Relaxed structures: HfNiCuIn

One point defect at a time was put into HfNiCuIn: Cu-on-Ni antisite; Ni-on-Cu antisite; Hf-on-Cu antisite. The perfect cell has 32 atoms. Its lattice was held, and the atoms relaxed.

HfNiCuIn (P-3m1), relaxed in r2SCAN+rVV10:
{"group": "P-3m1", "cell": {"a": 4.297, "c": 7.934}, "sites": [["Cu", "2d", "1/3", "2/3", 0.5965], ["Hf", "2d", "1/3", "2/3", 0.2402], ["In", "1a", 0, 0, 0], ["In", "1b", 0, 0, 0.5], ["Ni", "2d", "1/3", "2/3", 0.9094]]}

A neutral Cu-on-Ni antisite in HfNiCuIn (P-3m1), 32-atom cell, relaxed in r2SCAN:
{"group": "P3m1", "cell": {"a": 8.626, "c": 7.969}, "sites": [["Cu", "1a", 0, 0, 0.593], ["Cu", "1b", "1/3", "2/3", 0.0952], ["Cu", "1b", "1/3", "2/3", 0.3985], ["Cu", "3d", 0.0011, 0.5006, 0.599], ["Cu", "3d", 0.3333, 0.1667, 0.4047], ["Hf", "1a", 0, 0, 0.2395], ["Hf", "1b", "1/3", "2/3", 0.7572], ["Hf", "3d", 0.33, 0.165, 0.759], ["Hf", "3d", 0.5059, 0.0119, 0.2423], ["In", "1c", "2/3", "1/3", 0.5085], ["In", "1c", "2/3", "1/3", 0.9904], ["In", "3d", 0.1663, 0.3327, 0.0009], ["In", "3d", 0.1678, 0.3356, 0.4958], ["Ni", "1a", 0, 0, 0.908], ["Ni", "3d", 0.0015, 0.5008, 0.9117], ["Ni", "3d", 0.3349, 0.1674, 0.0899]]}

A neutral Cu-on-Ni antisite in HfNiCuIn (P-3m1), 32-atom cell, relaxed in PBEsol:
{"group": "P3m1", "cell": {"a": 8.595, "c": 7.897}, "sites": [["Cu", "1a", 0, 0, 0.5932], ["Cu", "1b", "1/3", "2/3", 0.0952], ["Cu", "1b", "1/3", "2/3", 0.3997], ["Cu", "3d", 0.001, 0.5005, 0.5987], ["Cu", "3d", 0.3333, "1/6", 0.4045], ["Hf", "1a", 0, 0, 0.2399], ["Hf", "1b", "1/3", "2/3", 0.7566], ["Hf", "3d", 0.3301, 0.165, 0.7585], ["Hf", "3d", 0.5055, 0.011, 0.2428], ["In", "1c", "2/3", "1/3", 0.5079], ["In", "1c", "2/3", "1/3", 0.9911], ["In", "3d", 0.1664, 0.3327, 0.0006], ["In", "3d", 0.1676, 0.3352, 0.4962], ["Ni", "1a", 0, 0, 0.908], ["Ni", "3d", 0.0012, 0.5006, 0.9116], ["Ni", "3d", 0.3347, 0.1674, 0.0899]]}

A neutral Cu-on-Ni antisite in HfNiCuIn (P-3m1), 32-atom cell, relaxed in r2SCAN+rVV10:
{"group": "P3m1", "cell": {"a": 8.595, "c": 7.934}, "sites": [["Cu", "1a", 0, 0, 0.6012], ["Cu", "1a", 0, 0, 0.9049], ["Cu", "1b", "1/3", "2/3", 0.407], ["Cu", "3d", 0.3322, 0.1661, 0.4013], ["Cu", "3d", 0.5, 0, 0.5952], ["Hf", "1a", 0, 0, 0.2432], ["Hf", "1b", "1/3", "2/3", 0.7601], ["Hf", "3d", 0.0033, 0.5017, 0.2414], ["Hf", "3d", 0.3449, 0.1724, 0.7574], ["In", "1c", "2/3", "1/3", 0.0094], ["In", "1c", "2/3", "1/3", 0.4917], ["In", "3d", 0.1656, 0.3312, 0.5041], ["In", "3d", 0.167, 0.334, 0.9991], ["Ni", "1b", "1/3", "2/3", 0.092], ["Ni", "3d", 0.3319, 0.1659, 0.0884], ["Ni", "3d", 0.5007, 0.0015, 0.9101]]}

A neutral Ni-on-Cu antisite in HfNiCuIn (P-3m1), 32-atom cell, relaxed in r2SCAN:
{"group": "P3m1", "cell": {"a": 8.626, "c": 7.969}, "sites": [["Cu", "1a", 0, 0, 0.5963], ["Cu", "3d", 0.3328, 0.1664, 0.4035], ["Cu", "3d", 0.5001, 0.0002, 0.5959], ["Hf", "1a", 0, 0, 0.2383], ["Hf", "1b", "1/3", "2/3", 0.7552], ["Hf", "3d", 0.0126, 0.5063, 0.2424], ["Hf", "3d", 0.3383, 0.1691, 0.7616], ["In", "1c", "2/3", "1/3", 0.0123], ["In", "1c", "2/3", "1/3", 0.4914], ["In", "3d", 0.1662, 0.3324, 0.9961], ["In", "3d", 0.1665, 0.333, 0.5004], ["Ni", "1a", 0, 0, 0.9069], ["Ni", "1b", "1/3", "2/3", 0.0858], ["Ni", "1b", "1/3", "2/3", 0.4095], ["Ni", "3d", 0.3311, 0.1655, 0.0923], ["Ni", "3d", 0.5007, 0.0013, 0.9093]]}

A neutral Ni-on-Cu antisite in HfNiCuIn (P-3m1), 32-atom cell, relaxed in PBEsol:
{"group": "P3m1", "cell": {"a": 8.595, "c": 7.897}, "sites": [["Cu", "1b", "1/3", "2/3", 0.5962], ["Cu", "3d", 0.1669, 0.3338, 0.4035], ["Cu", "3d", 0.3332, 0.1666, 0.5959], ["Hf", "1b", "1/3", "2/3", 0.2391], ["Hf", "1c", "2/3", "1/3", 0.7548], ["Hf", "3d", 0.1643, 0.3286, 0.7608], ["Hf", "3d", 0.3452, 0.1726, 0.2428], ["In", "1a", 0, 0, 0.0116], ["In", "1a", 0, 0, 0.4922], ["In", "3d", 0.0003, 0.5002, 0.5004], ["In", "3d", 0.0009, 0.5004, 0.9962], ["Ni", "1b", "1/3", "2/3", 0.9072], ["Ni", "1c", "2/3", "1/3", 0.0863], ["Ni", "1c", "2/3", "1/3", 0.4093], ["Ni", "3d", 0.1677, 0.3354, 0.0921], ["Ni", "3d", 0.3321, 0.1661, 0.9094]]}

A neutral Ni-on-Cu antisite in HfNiCuIn (P-3m1), 32-atom cell, relaxed in r2SCAN+rVV10:
{"group": "P3m1", "cell": {"a": 8.595, "c": 7.934}, "sites": [["Cu", "1b", "1/3", "2/3", 0.4039], ["Cu", "3d", 0.0005, 0.5002, 0.5963], ["Cu", "3d", 0.3336, 0.1668, 0.4043], ["Hf", "1a", 0, 0, 0.2449], ["Hf", "1b", "1/3", "2/3", 0.7612], ["Hf", "3d", 0.3211, 0.1606, 0.7573], ["Hf", "3d", 0.5024, 0.0048, 0.2389], ["In", "1c", "2/3", "1/3", 0.5084], ["In", "1c", "2/3", "1/3", 0.988], ["In", "3d", 0.1668, 0.3336, 0.4996], ["In", "3d", 0.1671, 0.3343, 0.0038], ["Ni", "1a", 0, 0, 0.5904], ["Ni", "1a", 0, 0, 0.9141], ["Ni", "1b", "1/3", "2/3", 0.093], ["Ni", "3d", 0.0021, 0.5011, 0.9077], ["Ni", "3d", 0.3347, 0.1673, 0.0908]]}

A neutral Hf-on-Cu antisite in HfNiCuIn (P-3m1), 32-atom cell, relaxed in r2SCAN:
{"group": "P3m1", "cell": {"a": 8.626, "c": 7.969}, "sites": [["Cu", "1a", 0, 0, 0.6089], ["Cu", "3d", 0.0046, 0.5023, 0.5936], ["Cu", "3d", 0.3365, 0.1682, 0.4016], ["Hf", "1a", 0, 0, 0.2433], ["Hf", "1b", "1/3", "2/3", 0.3911], ["Hf", "1b", "1/3", "2/3", 0.764], ["Hf", "3d", 0.3295, 0.1647, 0.7602], ["Hf", "3d", 0.5141, 0.0282, 0.233], ["In", "1c", "2/3", "1/3", 0.5141], ["In", "1c", "2/3", "1/3", 0.9801], ["In", "3d", 0.1599, 0.3197, 0.506], ["In", "3d", 0.1683, 0.3366, 0.0094], ["Ni", "1a", 0, 0, 0.9196], ["Ni", "1b", "1/3", "2/3", 0.0912], ["Ni", "3d", 0, 0.5, 0.9044], ["Ni", "3d", 0.3349, 0.1674, 0.0876]]}

A neutral Hf-on-Cu antisite in HfNiCuIn (P-3m1), 32-atom cell, relaxed in PBEsol:
{"group": "P3m1", "cell": {"a": 8.595, "c": 7.897}, "sites": [["Cu", "1a", 0, 0, 0.6081], ["Cu", "3d", 0.0037, 0.5019, 0.5935], ["Cu", "3d", 0.3363, 0.1681, 0.4023], ["Hf", "1a", 0, 0, 0.2441], ["Hf", "1b", "1/3", "2/3", 0.3897], ["Hf", "1b", "1/3", "2/3", 0.7621], ["Hf", "3d", 0.3293, 0.1646, 0.7597], ["Hf", "3d", 0.5139, 0.0277, 0.234], ["In", "1c", "2/3", "1/3", 0.5142], ["In", "1c", "2/3", "1/3", 0.9808], ["In", "3d", 0.1602, 0.3204, 0.5067], ["In", "3d", 0.1682, 0.3364, 0.0091], ["Ni", "1a", 0, 0, 0.919], ["Ni", "1b", "1/3", "2/3", 0.0884], ["Ni", "3d", 0.3342, 0.1671, 0.0882], ["Ni", "3d", 0.5001, 0.0001, 0.9042]]}

A neutral Hf-on-Cu antisite in HfNiCuIn (P-3m1), 32-atom cell, relaxed in r2SCAN+rVV10:
{"group": "P3m1", "cell": {"a": 8.595, "c": 7.934}, "sites": [["Cu", "1b", "1/3", "2/3", 0.3918], ["Cu", "3d", 0.329, 0.1645, 0.4066], ["Cu", "3d", 0.5015, 0.003, 0.5978], ["Hf", "1a", 0, 0, 0.2369], ["Hf", "1a", 0, 0, 0.6099], ["Hf", "1b", "1/3", "2/3", 0.7563], ["Hf", "3d", 0.0041, 0.502, 0.24], ["Hf", "3d", 0.3617, 0.1808, 0.7665], ["In", "1c", "2/3", "1/3", 0.02], ["In", "1c", "2/3", "1/3", 0.4854], ["In", "3d", 0.1651, 0.3301, 0.9905], ["In", "3d", 0.1733, 0.3466, 0.494], ["Ni", "1a", 0, 0, 0.9101], ["Ni", "1b", "1/3", "2/3", 0.0807], ["Ni", "3d", 0.3332, 0.1666, 0.0956], ["Ni", "3d", 0.5007, 0.0014, 0.9122]]}
